Relaxed structures: VW4CrN6

In VW4CrN6, one Cr atom in 4 was replaced by Ni, Cu or In. All runs used one cell of 48 atoms, in which the atoms and the lattice relaxed.

VW4CrN6 (P3m1), relaxed in PBEsol:
{"group": "P3m1", "cell": {"a": 2.803, "c": 16.674}, "sites": [["Cr", "1a", 0, 0, 0.2439], ["N", "1c", "2/3", "1/3", 0.0114], ["N", "1c", "2/3", "1/3", 0.1675], ["N", "1c", "2/3", "1/3", 0.3215], ["N", "1c", "2/3", "1/3", 0.49], ["N", "1c", "2/3", "1/3", 0.6662], ["N", "1c", "2/3", "1/3", 0.843], ["V", "1a", 0, 0, 0.0915], ["W", "1a", 0, 0, 0.405], ["W", "1a", 0, 0, 0.579], ["W", "1a", 0, 0, 0.7535], ["W", "1a", 0, 0, 0.9275]]}

VW4CrN6 (P3m1), relaxed in r2SCAN:
{"group": "P3m1", "cell": {"a": 2.816, "c": 16.755}, "sites": [["Cr", "1a", 0, 0, 0.2436], ["N", "1c", "2/3", "1/3", 0.0108], ["N", "1c", "2/3", "1/3", 0.1678], ["N", "1c", "2/3", "1/3", 0.322], ["N", "1c", "2/3", "1/3", 0.4897], ["N", "1c", "2/3", "1/3", 0.6663], ["N", "1c", "2/3", "1/3", 0.8432], ["V", "1a", 0, 0, 0.0918], ["W", "1a", 0, 0, 0.4049], ["W", "1a", 0, 0, 0.5789], ["W", "1a", 0, 0, 0.7534], ["W", "1a", 0, 0, 0.9276]]}

Ni substituting for Cr in VW4CrN6 (P3m1), 1 in 4, spin-polarized, relaxed in PBEsol (doubtful):
48
Lattice="5.6275 0 0 -2.8138 4.8809 -0.0074 0 -0.0256 16.6758" pbc="T T T"
N 0.003 3.25 0.145
N 1.407 0.81 0.164
N 4.226 0.81 0.164
N 2.817 3.255 0.16
V 2.817 0.017 1.498
V 1.423 2.436 1.498
V 4.21 2.436 1.498
V 2.817 4.87 1.53
N 1.459 0.843 2.736
N 4.174 0.843 2.736
N 2.817 3.214 2.719
N 0.003 3.272 2.756
Cr 2.817 0.022 4.045
Ni 0.003 0.348 3.988
Cr -1.412 2.48 4.043
Cr 1.418 2.48 4.043
N 1.437 0.792 5.438
N 4.197 0.792 5.438
N 0.003 3.239 5.379
N 2.817 3.169 5.457
W 2.817 4.828 6.706
W 1.41 2.393 6.774
W 4.223 2.393 6.774
W 0.003 4.851 6.772
N 1.401 0.771 8.175
N 4.232 0.771 8.175
N 0.003 3.216 8.168
N 2.817 3.221 8.18
W 2.817 4.846 9.613
W 1.415 2.4 9.655
W 4.219 2.4 9.655
W 0.003 4.853 9.65
N 1.41 0.779 11.078
N 4.223 0.779 11.078
N 0.003 3.22 11.069
N 2.817 3.218 11.087
W 2.817 4.853 12.528
W 2.817 -0.014 12.559
W 1.42 2.398 12.553
W 4.214 2.398 12.553
N 0.003 3.225 14.026
N 2.817 3.224 14.047
N 1.41 0.782 14.051
N 4.223 0.782 14.051
W 1.412 2.409 15.443
W 4.221 2.409 15.443
W 0.003 4.854 15.443
W 2.817 4.851 15.443

Cu substituting for Cr in VW4CrN6 (P3m1), 1 in 4, spin-polarized, relaxed in PBEsol:
{"group": "P3m1", "cell": {"a": 5.627, "c": 16.675}, "sites": [["Cr", "3d", 0.0049, 0.5024, 0.2443], ["Cu", "1a", 0, 0, 0.2384], ["N", "1b", "1/3", "2/3", 0.0102], ["N", "1b", "1/3", "2/3", 0.1685], ["N", "1b", "1/3", "2/3", 0.3211], ["N", "1b", "1/3", "2/3", 0.4899], ["N", "1b", "1/3", "2/3", 0.6647], ["N", "1b", "1/3", "2/3", 0.8424], ["N", "3d", 0.3321, 0.1661, 0.4909], ["N", "3d", 0.333, 0.1665, 0.0107], ["N", "3d", 0.3334, 0.1667, 0.8435], ["N", "3d", 0.3336, 0.1668, 0.6654], ["N", "3d", 0.3418, 0.1709, 0.3267], ["N", "3d", 0.3466, 0.1733, 0.1644], ["V", "1a", 0, 0, 0.0918], ["V", "3d", 0.5023, 0.0047, 0.091], ["W", "1a", 0, 0, 0.4033], ["W", "1a", 0, 0, 0.5772], ["W", "1a", 0, 0, 0.7524], ["W", "1a", 0, 0, 0.9271], ["W", "3d", 0.5001, 0.0003, 0.9272], ["W", "3d", 0.5002, 0.0005, 0.5798], ["W", "3d", 0.5006, 0.0013, 0.4068], ["W", "3d", 0.5011, 0.0022, 0.7538]]}

Cu substituting for Cr in VW4CrN6 (P3m1), 1 in 4, spin-polarized, relaxed in r2SCAN (doubtful):
{"group": "P3m1", "cell": {"a": 5.682, "c": 16.884}, "sites": [["Cr", "3d", 0.5136, 0.0273, 0.2386], ["Cu", "1a", 0, 0, 0.2413], ["N", "1b", "1/3", "2/3", 0.0068], ["N", "1b", "1/3", "2/3", 0.1613], ["N", "1b", "1/3", "2/3", 0.3359], ["N", "1b", "1/3", "2/3", 0.4953], ["N", "1b", "1/3", "2/3", 0.6631], ["N", "1b", "1/3", "2/3", 0.843], ["N", "3d", 0.33, 0.165, 0.6618], ["N", "3d", 0.3312, 0.1656, 0.8445], ["N", "3d", 0.3328, 0.1664, 0.493], ["N", "3d", 0.3333, 0.1666, 0.0081], ["N", "3d", 0.3399, 0.1699, 0.3327], ["N", "3d", 0.345, 0.1725, 0.1615], ["V", "1a", 0, 0, 0.0915], ["V", "3d", 0.0009, 0.5004, 0.0882], ["W", "1a", 0, 0, 0.4075], ["W", "1a", 0, 0, 0.5787], ["W", "1a", 0, 0, 0.7539], ["W", "1a", 0, 0, 0.9274], ["W", "3d", 0.5002, 0.0004, 0.4102], ["W", "3d", 0.5006, 0.0012, 0.9256], ["W", "3d", 0.502, 0.0041, 0.5808], ["W", "3d", 0.5106, 0.0212, 0.753]]}

In substituting for Cr in VW4CrN6 (P3m1), 1 in 4, spin-polarized, relaxed in PBEsol (doubtful: the cells may differ in a second way, such as a distortion that only some of them made, so their differences needn't come from the stated change):
48
Lattice="5.6582 0.011 0.0576 -2.8196 4.8837 0.0002 0.1737 0.1009 16.8917" pbc="T T T"
N 1.349 0.783 0.124
N -0.064 3.223 0.135
N 4.17 0.789 0.155
N 2.764 3.224 0.155
V 1.35 2.396 1.486
V 4.15 2.4 1.513
V -0.073 4.862 1.486
V 2.754 4.85 1.473
N 1.396 0.81 2.675
N 4.077 0.818 2.712
N 2.743 3.129 2.712
N -0.111 3.196 2.809
Cr 1.233 2.412 4.063
Cr 4.127 2.387 4.088
Cr -0.118 4.752 4.062
In 2.741 4.843 4.136
N 1.61 0.934 5.638
N 0.227 3.392 5.609
N 4.432 1 5.748
N 3.079 3.345 5.748
W 0.21 0.126 6.985
W 3.034 0.137 6.958
W -1.187 2.575 6.968
W 1.632 2.566 6.958
N 1.615 0.937 8.373
N 4.429 0.942 8.431
N 0.211 3.383 8.361
N 3.026 3.372 8.431
W 0.178 0.108 9.827
W -1.229 2.551 9.834
W 3.001 0.107 9.852
W 1.589 2.554 9.852
N 1.574 0.914 11.245
N 4.403 0.917 11.295
N 0.168 3.357 11.251
N 2.991 3.362 11.294
W 0.155 0.093 12.723
W 2.966 0.1 12.748
W -1.271 2.528 12.725
W 1.567 2.526 12.748
N 1.548 0.899 14.238
N 0.137 3.339 14.225
N 4.376 0.902 14.264
N 2.965 3.346 14.265
W 1.536 2.522 15.64
W 0.127 4.961 15.64
W 4.369 2.528 15.669
W 2.958 4.969 15.667

In substituting for Cr in VW4CrN6 (P3m1), 1 in 4, spin-polarized, relaxed in r2SCAN (doubtful):
48
Lattice="5.7102 0.0108 0.0712 -2.8457 4.9289 -0.0002 0.214 0.1229 17.0583" pbc="T T T"
N 1.354 0.787 0.105
N 4.205 0.794 0.124
N -0.071 3.25 0.096
N 2.786 3.252 0.124
V 1.346 2.418 1.477
V 4.198 2.429 1.499
V -0.083 4.893 1.477
V 2.773 4.892 1.47
N 1.341 0.779 2.695
N 4.121 0.817 2.676
N -0.083 3.243 2.725
N 2.764 3.168 2.675
Cr 1.095 2.287 4.103
Cr 3.945 2.283 4.147
Cr -0.322 4.741 4.103
In 2.573 4.776 4.169
N 1.691 0.98 5.782
N 0.306 3.466 5.772
N 4.543 1.032 5.876
N 3.163 3.424 5.875
W 0.272 0.161 7.083
W 3.124 0.172 7.084
W -1.138 2.633 7.084
W 1.707 2.625 7.084
N 1.686 0.977 8.491
N 0.265 3.442 8.491
N 4.531 0.985 8.552
N 3.116 3.437 8.552
W 0.228 0.135 9.927
W 3.092 0.138 9.965
W -1.191 2.603 9.966
W 1.663 2.614 9.965
N 1.643 0.953 11.291
N 4.5 0.95 11.416
N 0.225 3.419 11.372
N 3.069 3.428 11.416
W 0.3 0.177 12.843
W 2.966 0.183 12.881
W 1.641 2.483 12.881
W -1.25 2.57 12.856
N 1.602 0.929 14.432
N 4.458 0.924 14.41
N 0.183 3.395 14.368
N 3.025 3.405 14.411
W 1.588 2.564 15.792
W 4.443 2.569 15.807
W 0.165 5.028 15.791
W 3.021 5.034 15.825
